Tetragonal NbVC from first principles

This crystal was modelled from TiVC (I-42d) by replacing Ti by Nb.

r2SCAN: meta-GGA DFT (our DFT code), gave the structure
HSE06: hybrid DFT (our DFT code), relaxed for itself
PBEsol: plane-wave DFT (our DFT code), relaxed for itself

Computing times, on virtual CPUs of a shared Intel Xeon server
Method | k-points | One run
r2SCAN (our DFT code) | 7×7×7 | 2.3 min on 1 CPU
r2SCAN (GPAW) | 7×7×7 | not given
PBEsol (our DFT code) | 7×7×7 | 85 s on 1 CPU
mBEEF (VASP) | 7×7×7 | not given
r2SCAN+SOC (our DFT code) | 7×7×7 | 3.2 min on 2 CPUs
HSE06 (our DFT code) | 7×7×7 | 2.7 min on 8 CPUs
HSE12s (our DFT code) | 7×7×7 | 3.7 min on 8 CPUs
One run is the wall time to compute the 12-atom cell from scratch, at fixed geometry with those k-points, plus any analysis of its bands, orbitals and charges, which differs between methods.

A machine-learned potential finds that this structure, once disturbed, distorts and gains at least 41 meV per atom. The formation energy's elemental references include diamond-cubic C. HSE06 tends to make a metal's bands too wide and its moments too large, so a GGA is often nearer to measurement. The density of states is a broadened average over interpolated bands, and can be 20% or more from the value at the Fermi level itself.

The crystal is tetragonal (I-42d). Its primitive cell in extended XYZ format, in Å:
12
Lattice="-3.5118 3.5118 3.0895 3.5118 -3.5118 3.0895 3.5118 3.5118 -3.0895" pbc="T T T"
C 1.756 5.13 -0.772
C 1.618 1.756 3.862
C 1.756 -1.618 2.317
C 1.894 1.756 0.772
Nb -1.756 3.786 2.317
Nb 0.274 5.268 0.772
Nb 1.756 3.238 2.317
Nb -0.274 1.756 0.772
V 1.756 3.132 -0.772
V -0.379 1.756 3.862
V 1.756 0.379 2.317
V 3.891 1.756 0.772

Formation energy (eV/atom): r2SCAN gives −0.490, HSE06 gives −0.517, PBEsol gives −0.448
Volume per atom (Å³): r2SCAN gives 12.70, HSE06 gives 12.45, PBEsol gives 12.46
Density of states within 0.4 eV of E_F (states/eV per atom): r2SCAN gives 0.64, HSE06 gives 0.47, PBEsol gives 0.67
Highest phonon at Γ (cm⁻¹): PBEsol gives 713

It has no band gap in r2SCAN, and the states at the Fermi level are mainly V d and Nb d. It has none in HSE06 or HSE12s either.

At 0 K, PBEsol finds it unstable, with imaginary vibration at the zone centre (down to 62i cm⁻¹).